Tetragonal PrV4In4Al4 from first principles

The starting structure is that of DyMn4Al8 (I4/mmm), with Dy replaced by Pr, Mn replaced by V, and the Al on one of its sites replaced by In.

VASP relaxed the atoms and the lattice in PBE, with PBE PAW potentials (Al, V_pv, In_d, Pr_3), a 520 eV cutoff, Gaussian smearing of 0.1 eV and 5×5×2 k-points along the computed cell's own vectors. The spins are collinear and spin–orbit coupling is left out, so no moment has an orbital part. An atom's moment is the part within a sphere round it, so the atoms' moments needn't add up to the cell's. In a test, such moments on V to Ni lay typically 0.2 to 0.4 μB from measured ordered moments. In a test, a search of spin orders like the one below ended with antiparallel spins for three in four known antiferromagnets, and with parallel ones for seven in eight ferromagnets.

Computing times, on virtual CPUs of a shared Intel Xeon server
Method | k-points | Work | Runs | Total CPU time
PBE (VASP) | 5×5×2 | 1 cell of 26 atoms, relaxed | 8 | 9.9 h
A total includes any relaxation, mostly from another method's geometry, and further runs for band edges, spin states, other properties or references, whose cells and meshes can differ.

The 4f electrons of Pr are frozen in the core, as in Pr³⁺, so no computed moment includes theirs. By Hund's rules the free ion has 3.2 μB, from spin and orbit together, and a crystal's field can lower that. The PBE formation energy is against the pure elements, each relaxed by the same method, and has no fitted corrections. In a test on known compounds, such values lay typically 0.05 eV per atom from measured enthalpies, and over 0.18 in one case of ten. It doesn't show whether the crystal is stable against other compounds.

Net spin moment of the 26-atom cell, without the 4f electrons of Pr: PBE gives 0.00 μB
Formation energy: PBE gives −0.040 eV/atom
Volume: PBE gives 19.33 Å³ per atom

In PBE the state given has antiparallel spins that cancel, and no gap or one of under 0.1 eV. Its spins started with sizes of 2.5 μB on V. The cell was doubled to hold this order. The crystal was first relaxed from a start with parallel spins, and two other patterns of signs were then tried at that geometry. The lower lay 3 meV per atom of V below the first state, so it was relaxed in its turn and is the one given. The first had parallel spins, with a net moment of 3.17 μB for this cell. So small a difference leaves the true order open. The relaxation kept the symmetry of the atoms and their starting spins. Any distortions of under 0.02 Å were then averaged out.

The crystal is tetragonal (I4/mmm). Its 26-atom cell in fractional coordinates:
a, b, c = 5.453, 7.316, 13.577 Å; α, β, γ = 90°, 90°, 68.12°
Al 0.1608 0.6785 0.8392
Al 0.3392 0.3215 0.6608
Al 0.6608 0.6785 0.6608
Al 0.8392 0.3215 0.8392
Al 0.6608 0.6785 0.3392
Al 0.8392 0.3215 0.1608
Al 0.1608 0.6785 0.1608
Al 0.3392 0.3215 0.3392
V 0.25 0 0.75
V 0.75 0 0.75
V 0.5 0.5 0
V 0 0.5 0
V 0.75 0 0.25
V 0.25 0 0.25
V 0 0.5 0.5
V 0.5 0.5 0.5
In 0.8802 0.2397 0.6198
In 0.6198 0.7603 0.8802
In 0.3802 0.2397 0.8802
In 0.1198 0.7603 0.6198
In 0.3802 0.2397 0.1198
In 0.1198 0.7603 0.3802
In 0.8802 0.2397 0.3802
In 0.6198 0.7603 0.1198
Pr 0 0 0
Pr 0.5 0 0.5

Spin moments in μB, without the 4f electrons of Pr, in the same order of atoms:
PBE: −0.01 0.00 0.00 −0.01 0.01 0.00 0.00 0.01 0.47 0.47 0.56 0.56 −0.47 −0.47 −0.56 −0.56 0.00 −0.02 −0.02 0.00 0.00 0.02 0.02 0.00 −0.01 0.01